Relaxed structures: TaZn3

In TaZn3, one Ta atom in 8 was replaced by Mn or W. All runs used one cell of 32 atoms, in which the atoms and the lattice relaxed.

TaZn3 (P4/mmm), relaxed in PBEsol:
{"group": "P4/mmm", "cell": {"a": 2.848, "c": 7.176}, "sites": [["Ta", "1a", 0, 0, 0], ["Zn", "1b", 0, 0, 0.5], ["Zn", "2h", 0.5, 0.5, 0.2689]]}

Mn substituting for Ta in TaZn3 (P4/mmm), 1 in 8, spin-polarized, relaxed in PBEsol:
{"group": "I4/mmm", "cell": {"a": 7.991, "c": 14.479}, "sites": [["Mn", "2a", 0, 0, 0], ["Ta", "2b", 0, 0, 0.5], ["Ta", "4c", 0, 0.5, 0], ["Ta", "8h", 0.2477, 0.2477, 0], ["Zn", "4d", 0, 0.5, 0.25], ["Zn", "4e", 0, 0, 0.2548], ["Zn", "8f", 0.25, 0.25, 0.25], ["Zn", "16n", 0, 0.2433, 0.1323], ["Zn", "16n", 0, 0.2517, 0.3669]]}

W substituting for Ta in TaZn3 (P4/mmm), 1 in 8, relaxed in PBEsol:
{"group": "I4/mmm", "cell": {"a": 8.003, "c": 14.476}, "sites": [["Ta", "2b", 0, 0, 0.5], ["Ta", "4c", 0, 0.5, 0], ["Ta", "8h", 0.246, 0.246, 0], ["W", "2a", 0, 0, 0], ["Zn", "4d", 0, 0.5, 0.25], ["Zn", "4e", 0, 0, 0.2562], ["Zn", "8f", 0.25, 0.25, 0.25], ["Zn", "16n", 0, 0.2458, 0.135], ["Zn", "16n", 0, 0.2519, 0.3677]]}

W substituting for Ta in TaZn3 (P4/mmm), 1 in 8, relaxed in HSE06:
{"group": "I4/mmm", "cell": {"a": 8.12, "c": 14.679}, "sites": [["Ta", "2b", 0, 0, 0.5], ["Ta", "4c", 0, 0.5, 0], ["Ta", "8h", 0.2453, 0.2453, 0], ["W", "2a", 0, 0, 0], ["Zn", "4d", 0, 0.5, 0.25], ["Zn", "4e", 0, 0, 0.2575], ["Zn", "8f", 0.25, 0.25, 0.25], ["Zn", "16n", 0, 0.2455, 0.134], ["Zn", "16n", 0, 0.2524, 0.3691]]}
